Relaxed structures: RbGaBiH

In RbGaBiH, every Ga atom was replaced by Al or In. Each began in the structure of RbGaBiH, and the atoms and the lattice relaxed within its symmetry.

RbGaBiH (P3m1), relaxed in PBEsol (VASP):
{"group": "P3m1", "cell": {"a": 4.486, "c": 6.214}, "sites": [["Bi", "1c", "2/3", "1/3", 0.5531], ["Ga", "1b", "1/3", "2/3", 0.3962], ["H", "1b", "1/3", "2/3", 0.132], ["Rb", "1a", 0, 0, 0.0015]]}

RbGaBiH (P3m1), relaxed in LDA (GPAW):
{"group": "P3m1", "cell": {"a": 4.432, "c": 6.04}, "sites": [["Bi", "1c", "2/3", "1/3", 0.5572], ["Ga", "1b", "1/3", "2/3", 0.3991], ["H", "1b", "1/3", "2/3", 0.1233], ["Rb", "1a", 0, 0, 0.0032]]}

RbGaBiH (P3m1), relaxed in SG4 (VASP):
{"group": "P3m1", "cell": {"a": 4.486, "c": 6.226}, "sites": [["Bi", "1c", "2/3", "1/3", 0.5523], ["Ga", "1b", "1/3", "2/3", 0.3952], ["H", "1b", "1/3", "2/3", 0.1319], ["Rb", "1a", 0, 0, 0.0033]]}

RbGaBiH (P3m1), relaxed in MS2 (GPAW):
{"group": "P3m1", "cell": {"a": 4.491, "c": 6.373}, "sites": [["Bi", "1c", "2/3", "1/3", 0.5485], ["Ga", "1b", "1/3", "2/3", 0.3994], ["H", "1b", "1/3", "2/3", 0.1363], ["Rb", "1a", 0, 0, 0.9986]]}

RbGaBiH (P3m1), relaxed in HSE06 (VASP):
{"group": "P3m1", "cell": {"a": 4.506, "c": 6.398}, "sites": [["Bi", "1c", "2/3", "1/3", 0.5487], ["Ga", "1b", "1/3", "2/3", 0.3969], ["H", "1b", "1/3", "2/3", 0.1404], ["Rb", "1a", 0, 0, 0.9968]]}

RbGaBiH (P3m1), relaxed in HSEsol (VASP):
{"group": "P3m1", "cell": {"a": 4.456, "c": 6.239}, "sites": [["Bi", "1c", "2/3", "1/3", 0.5512], ["Ga", "1b", "1/3", "2/3", 0.3972], ["H", "1b", "1/3", "2/3", 0.136], ["Rb", "1a", 0, 0, 0.9983]]}

RbGaBiH (P3m1), relaxed in optB88-vdW (SIESTA):
{"group": "P3m1", "cell": {"a": 4.58, "c": 6.235}, "sites": [["Bi", "1c", "2/3", "1/3", 0.5571], ["Ga", "1b", "1/3", "2/3", 0.3972], ["H", "1b", "1/3", "2/3", 0.1283], ["Rb", "1a", 0, 0, 0.0003]]}

RbAlBiH (P3m1), relaxed in PBEsol (VASP):
{"group": "P3m1", "cell": {"a": 4.502, "c": 6.256}, "sites": [["Al", "1b", "1/3", "2/3", 0.4014], ["Bi", "1c", "2/3", "1/3", 0.5538], ["H", "1b", "1/3", "2/3", 0.1352], ["Rb", "1a", 0, 0, 0.9924]]}

RbAlBiH (P3m1), relaxed in LDA (GPAW):
{"group": "P3m1", "cell": {"a": 4.456, "c": 6.073}, "sites": [["Al", "1b", "1/3", "2/3", 0.4027], ["Bi", "1c", "2/3", "1/3", 0.5572], ["H", "1b", "1/3", "2/3", 0.1299], ["Rb", "1a", 0, 0, 0.993]]}

RbAlBiH (P3m1), relaxed in SG4 (VASP):
{"group": "P3m1", "cell": {"a": 4.499, "c": 6.26}, "sites": [["Al", "1b", "1/3", "2/3", 0.4001], ["Bi", "1c", "2/3", "1/3", 0.553], ["H", "1b", "1/3", "2/3", 0.1347], ["Rb", "1a", 0, 0, 0.995]]}

RbAlBiH (P3m1), relaxed in MS2 (GPAW):
{"group": "P3m1", "cell": {"a": 4.516, "c": 6.395}, "sites": [["Al", "1b", "1/3", "2/3", 0.401], ["Bi", "1c", "2/3", "1/3", 0.5503], ["H", "1b", "1/3", "2/3", 0.1425], ["Rb", "1a", 0, 0, 0.989]]}

RbAlBiH (P3m1), relaxed in HSEsol (VASP):
{"group": "P3m1", "cell": {"a": 4.479, "c": 6.276}, "sites": [["Al", "1b", "1/3", "2/3", 0.4022], ["Bi", "1c", "2/3", "1/3", 0.5512], ["H", "1b", "1/3", "2/3", 0.1392], ["Rb", "1a", 0, 0, 0.9902]]}

RbInBiH (P3m1), relaxed in PBEsol (VASP):
{"group": "P3m1", "cell": {"a": 4.711, "c": 6.284}, "sites": [["Bi", "1c", "2/3", "1/3", 0.5725], ["H", "1b", "1/3", "2/3", 0.113], ["In", "1b", "1/3", "2/3", 0.4044], ["Rb", "1a", 0, 0, 0.9928]]}

RbInBiH (P3m1), relaxed in LDA (GPAW):
{"group": "P3m1", "cell": {"a": 4.652, "c": 6.057}, "sites": [["Bi", "1c", "2/3", "1/3", 0.577], ["H", "1b", "1/3", "2/3", 0.106], ["In", "1b", "1/3", "2/3", 0.405], ["Rb", "1a", 0, 0, 0.9947]]}

RbInBiH (P3m1), relaxed in SG4 (VASP):
{"group": "P3m1", "cell": {"a": 4.714, "c": 6.295}, "sites": [["Bi", "1c", "2/3", "1/3", 0.5719], ["H", "1b", "1/3", "2/3", 0.1129], ["In", "1b", "1/3", "2/3", 0.4036], ["Rb", "1a", 0, 0, 0.9944]]}

RbInBiH (P3m1), relaxed in MS2 (GPAW):
{"group": "P3m1", "cell": {"a": 4.71, "c": 6.426}, "sites": [["Bi", "1c", "2/3", "1/3", 0.567], ["H", "1b", "1/3", "2/3", 0.1204], ["In", "1b", "1/3", "2/3", 0.4056], ["Rb", "1a", 0, 0, 0.9898]]}

RbInBiH (P3m1), relaxed in HSEsol (VASP):
{"group": "P3m1", "cell": {"a": 4.684, "c": 6.358}, "sites": [["Bi", "1c", "2/3", "1/3", 0.5691], ["H", "1b", "1/3", "2/3", 0.1194], ["In", "1b", "1/3", "2/3", 0.4051], ["Rb", "1a", 0, 0, 0.9891]]}

RbInBiH (P3m1), relaxed in optB88-vdW (SIESTA):
{"group": "P3m1", "cell": {"a": 4.798, "c": 6.31}, "sites": [["Bi", "1c", "2/3", "1/3", 0.5759], ["H", "1b", "1/3", "2/3", 0.1084], ["In", "1b", "1/3", "2/3", 0.4049], ["Rb", "1a", 0, 0, 0.9936]]}

RbInBiH (P3m1), held on the lattice of RbGaBiH, relaxed in r2SCAN (VASP):
{"group": "P3m1", "cell": {"a": 4.513, "c": 6.31}, "sites": [["Bi", "1c", "2/3", "1/3", 0.5791], ["H", "1b", "1/3", "2/3", 0.1137], ["In", "1b", "1/3", "2/3", 0.4004], ["Rb", "1a", 0, 0, 0.9896]]}

RbInBiH (P3m1), held on the lattice of RbGaBiH, relaxed in PBEsol (VASP):
{"group": "P3m1", "cell": {"a": 4.486, "c": 6.215}, "sites": [["Bi", "1c", "2/3", "1/3", 0.5825], ["H", "1b", "1/3", "2/3", 0.1082], ["In", "1b", "1/3", "2/3", 0.3997], ["Rb", "1a", 0, 0, 0.9924]]}

RbInBiH (P3m1), held on the lattice of RbGaBiH, relaxed in LDA (GPAW):
{"group": "P3m1", "cell": {"a": 4.432, "c": 6.04}, "sites": [["Bi", "1c", "2/3", "1/3", 0.5855], ["H", "1b", "1/3", "2/3", 0.103], ["In", "1b", "1/3", "2/3", 0.3999], ["Rb", "1a", 0, 0, 0.9944]]}

RbInBiH (P3m1), held on the lattice of RbGaBiH, relaxed in SG4 (VASP):
{"group": "P3m1", "cell": {"a": 4.486, "c": 6.226}, "sites": [["Bi", "1c", "2/3", "1/3", 0.5823], ["H", "1b", "1/3", "2/3", 0.108], ["In", "1b", "1/3", "2/3", 0.399], ["Rb", "1a", 0, 0, 0.9934]]}

RbInBiH (P3m1), held on the lattice of RbGaBiH, relaxed in MS2 (GPAW):
{"group": "P3m1", "cell": {"a": 4.491, "c": 6.373}, "sites": [["Bi", "1c", "2/3", "1/3", 0.5764], ["H", "1b", "1/3", "2/3", 0.1167], ["In", "1b", "1/3", "2/3", 0.4013], ["Rb", "1a", 0, 0, 0.9884]]}

RbInBiH (P3m1), held on the lattice of RbGaBiH, relaxed in HSE06 (VASP):
{"group": "P3m1", "cell": {"a": 4.506, "c": 6.396}, "sites": [["Bi", "1c", "2/3", "1/3", 0.577], ["H", "1b", "1/3", "2/3", 0.1178], ["In", "1b", "1/3", "2/3", 0.401], ["Rb", "1a", 0, 0, 0.9871]]}

RbInBiH (P3m1), held on the lattice of RbGaBiH, relaxed in HSEsol (VASP):
{"group": "P3m1", "cell": {"a": 4.456, "c": 6.239}, "sites": [["Bi", "1c", "2/3", "1/3", 0.58], ["H", "1b", "1/3", "2/3", 0.1126], ["In", "1b", "1/3", "2/3", 0.4006], ["Rb", "1a", 0, 0, 0.9895]]}
